Relaxed structures: La3CuSnSe7

Biaxial strain was applied to La3CuSnSe7 in the (0001) plane. Positive strain is tensile. The atoms and the rest of the lattice relaxed, so that the only stress is the imposed one.

La3CuSnSe7 (P63), -2.4% biaxial strain in the (0001) plane, relaxed in r2SCAN:
{"group": "P6_3", "cell": {"a": 10.512, "c": 6.668}, "sites": [["Cu", "2a", 0, 0, 0.0718], ["La", "6c", 0.1541, 0.7945, 0.9833], ["Se", "2b", "1/3", "2/3", 0.787], ["Se", "6c", 0.0817, 0.5236, 0.2475], ["Se", "6c", 0.1122, 0.8552, 0.5476], ["Sn", "2b", "1/3", "2/3", 0.4089]]}

La3CuSnSe7 (P63), -2.4% biaxial strain in the (0001) plane, relaxed in PBEsol:
{"group": "P6_3", "cell": {"a": 10.396, "c": 6.421}, "sites": [["Cu", "2a", 0, 0, 0.0539], ["La", "6c", 0.1488, 0.7901, 0.9918], ["Se", "2b", "1/3", "2/3", 0.8051], ["Se", "6c", 0.0771, 0.5179, 0.2511], ["Se", "6c", 0.1091, 0.8497, 0.5336], ["Sn", "2b", "1/3", "2/3", 0.4145]]}

La3CuSnSe7 (P63), -1.2% biaxial strain in the (0001) plane, relaxed in r2SCAN:
{"group": "P6_3", "cell": {"a": 10.641, "c": 6.506}, "sites": [["Cu", "2a", 0, 0, 0.0558], ["La", "6c", 0.1438, 0.7862, 0.9908], ["Se", "2b", "1/3", "2/3", 0.7991], ["Se", "6c", 0.0849, 0.5189, 0.2499], ["Se", "6c", 0.1044, 0.8497, 0.5374], ["Sn", "2b", "1/3", "2/3", 0.4139]]}

La3CuSnSe7 (P63), -1.2% biaxial strain in the (0001) plane, relaxed in PBEsol:
{"group": "P6_3", "cell": {"a": 10.523, "c": 6.293}, "sites": [["Cu", "2a", 0, 0, 0.0389], ["La", "6c", 0.1404, 0.7836, 0.9984], ["Se", "2b", "1/3", "2/3", 0.8166], ["Se", "6c", 0.0805, 0.5145, 0.2529], ["Se", "6c", 0.1023, 0.8456, 0.5247], ["Sn", "2b", "1/3", "2/3", 0.4195]]}

La3CuSnSe7 (P63), +1.2% biaxial strain in the (0001) plane, relaxed in r2SCAN:
{"group": "P6_3", "cell": {"a": 10.9, "c": 6.285}, "sites": [["Cu", "2a", 0, 0, 0.0317], ["La", "6c", 0.1309, 0.7767, 0.0028], ["Se", "2b", "1/3", "2/3", 0.8154], ["Se", "6c", 0.0903, 0.5139, 0.2535], ["Se", "6c", 0.0936, 0.844, 0.5223], ["Sn", "2b", "1/3", "2/3", 0.4198]]}

La3CuSnSe7 (P63), +1.2% biaxial strain in the (0001) plane, relaxed in PBEsol:
{"group": "P6_3", "cell": {"a": 10.779, "c": 6.136}, "sites": [["Cu", "2a", 0, 0, 0.0248], ["La", "6c", 0.1303, 0.7765, 0.0055], ["Se", "2b", "1/3", "2/3", 0.8284], ["Se", "6c", 0.0862, 0.5111, 0.2534], ["Se", "6c", 0.0933, 0.8423, 0.5168], ["Sn", "2b", "1/3", "2/3", 0.4227]]}

La3CuSnSe7 (P63), +2.4% biaxial strain in the (0001) plane, relaxed in r2SCAN:
{"group": "P6_3", "cell": {"a": 11.029, "c": 6.212}, "sites": [["Cu", "2a", 0, 0, 0.0259], ["La", "6c", 0.1271, 0.7742, 0.0062], ["Se", "2b", "1/3", "2/3", 0.8193], ["Se", "6c", 0.0901, 0.8429, 0.5191], ["Se", "6c", 0.0926, 0.5126, 0.2539], ["Sn", "2b", "1/3", "2/3", 0.42]]}

La3CuSnSe7 (P63), +2.4% biaxial strain in the (0001) plane, relaxed in PBEsol:
{"group": "P6_3", "cell": {"a": 10.907, "c": 6.074}, "sites": [["Cu", "2a", 0, 0, 0.0214], ["La", "6c", 0.1268, 0.7741, 0.0078], ["Se", "2b", "1/3", "2/3", 0.8314], ["Se", "6c", 0.0887, 0.5099, 0.2527], ["Se", "6c", 0.09, 0.8416, 0.5154], ["Sn", "2b", "1/3", "2/3", 0.4222]]}

La3CuSnSe7 (P63), +2.4% biaxial strain in the (0001) plane, other dimensions held, relaxed in r2SCAN:
{"group": "P6_3", "cell": {"a": 11.029, "c": 6.376}, "sites": [["Cu", "2a", 0, 0, 0.0367], ["La", "6c", 0.129, 0.7759, 0.0019], ["Se", "2b", "1/3", "2/3", 0.8098], ["Se", "6c", 0.092, 0.8447, 0.5272], ["Se", "6c", 0.0935, 0.514, 0.2504], ["Sn", "2b", "1/3", "2/3", 0.4178]]}

La3CuSnSe7 (P63), +2.4% biaxial strain in the (0001) plane, other dimensions held, relaxed in PBEsol:
{"group": "P6_3", "cell": {"a": 10.907, "c": 6.206}, "sites": [["Cu", "2a", 0, 0, 0.0256], ["La", "6c", 0.1271, 0.7746, 0.0064], ["Se", "2b", "1/3", "2/3", 0.8255], ["Se", "6c", 0.0897, 0.5106, 0.2514], ["Se", "6c", 0.0905, 0.842, 0.5186], ["Sn", "2b", "1/3", "2/3", 0.4225]]}
